Relaxed structures: GaAlN2

Biaxial strain was applied to GaAlN2 in the (001) plane. Positive strain is tensile. Indices refer to the conventional cell of the ordered crystal (Cm). On the hexagonal axes of the simpler crystal in which Al and Ga aren't told apart, (001) is of the type {10-11}. The atoms and the rest of the lattice relaxed, so that the only stress is the imposed one.

GaAlN2 (Cm), relaxed in PBE (VASP):
{"group": "Cm", "cell": {"a": 11.652, "b": 3.173, "c": 7.522, "beta": 104.97}, "sites": [["Al", "2a", 0.056, 0.5, 0.1093], ["Al", "2a", 0.2784, 0, 0.0543], ["Al", "2a", 0.3884, 0.5, 0.7814], ["Ga", "2a", 0.1102, 0.5, 0.7264], ["Ga", "2a", 0.222, 0, 0.4433], ["Ga", "2a", 0.4435, 0.5, 0.3867], ["N", "2a", 0.0955, 0, 0.5714], ["N", "2a", 0.1505, 0, 0.1738], ["N", "2a", 0.2656, 0.5, 0.9093], ["N", "2a", 0.3202, 0.5, 0.5224], ["N", "2a", 0.4293, 0, 0.2293], ["N", "2a", 0.4805, 0, 0.8523]]}

GaAlN2 (Cm), -1.2% biaxial strain in the (001) plane, relaxed in PBE (VASP):
{"group": "Cm", "cell": {"a": 11.512, "b": 3.134, "c": 7.577, "beta": 104.77}, "sites": [["Al", "2a", 0.0559, 0.5, 0.1088], ["Al", "2a", 0.2784, 0, 0.0541], ["Al", "2a", 0.3881, 0.5, 0.7808], ["Ga", "2a", 0.1101, 0.5, 0.726], ["Ga", "2a", 0.2217, 0, 0.4425], ["Ga", "2a", 0.4434, 0.5, 0.3865], ["N", "2a", 0.0951, 0, 0.5709], ["N", "2a", 0.1512, 0, 0.1753], ["N", "2a", 0.2651, 0.5, 0.9086], ["N", "2a", 0.3208, 0.5, 0.5238], ["N", "2a", 0.429, 0, 0.2289], ["N", "2a", 0.4811, 0, 0.8537]]}

GaAlN2 (Cm), +1.2% biaxial strain in the (001) plane, relaxed in PBE (VASP):
{"group": "Cm", "cell": {"a": 11.792, "b": 3.211, "c": 7.467, "beta": 105.18}, "sites": [["Al", "2a", 0.056, 0.5, 0.1098], ["Al", "2a", 0.2783, 0, 0.0546], ["Al", "2a", 0.3886, 0.5, 0.782], ["Ga", "2a", 0.1103, 0.5, 0.7268], ["Ga", "2a", 0.2223, 0, 0.4441], ["Ga", "2a", 0.4436, 0.5, 0.387], ["N", "2a", 0.0959, 0, 0.572], ["N", "2a", 0.1498, 0, 0.1723], ["N", "2a", 0.2661, 0.5, 0.91], ["N", "2a", 0.3196, 0.5, 0.5209], ["N", "2a", 0.4295, 0, 0.2297], ["N", "2a", 0.48, 0, 0.8508]]}

GaAlN2 (Cm), +2.4% biaxial strain in the (001) plane, relaxed in PBE (VASP):
{"group": "Cm", "cell": {"a": 11.932, "b": 3.249, "c": 7.412, "beta": 105.4}, "sites": [["Al", "2a", 0.056, 0.5, 0.1103], ["Al", "2a", 0.2783, 0, 0.0548], ["Al", "2a", 0.3888, 0.5, 0.7825], ["Ga", "2a", 0.1104, 0.5, 0.7271], ["Ga", "2a", 0.2226, 0, 0.4448], ["Ga", "2a", 0.4437, 0.5, 0.3872], ["N", "2a", 0.0963, 0, 0.5727], ["N", "2a", 0.1491, 0, 0.1708], ["N", "2a", 0.2666, 0.5, 0.9107], ["N", "2a", 0.319, 0.5, 0.5195], ["N", "2a", 0.4298, 0, 0.2302], ["N", "2a", 0.4794, 0, 0.8493]]}

GaAlN2 (Cm), +2.4% biaxial strain in the (001) plane, other dimensions held, relaxed in PBE (VASP):
{"group": "Cm", "cell": {"a": 11.932, "b": 3.249, "c": 7.534, "beta": 105.32}, "sites": [["Al", "2a", 0.0558, 0.5, 0.1098], ["Al", "2a", 0.2783, 0, 0.0546], ["Al", "2a", 0.3886, 0.5, 0.782], ["Ga", "2a", 0.1103, 0.5, 0.7267], ["Ga", "2a", 0.2224, 0, 0.4443], ["Ga", "2a", 0.4436, 0.5, 0.387], ["N", "2a", 0.0961, 0, 0.5722], ["N", "2a", 0.1497, 0, 0.1721], ["N", "2a", 0.2663, 0.5, 0.9102], ["N", "2a", 0.3195, 0.5, 0.5208], ["N", "2a", 0.4296, 0, 0.2298], ["N", "2a", 0.48, 0, 0.8507]]}
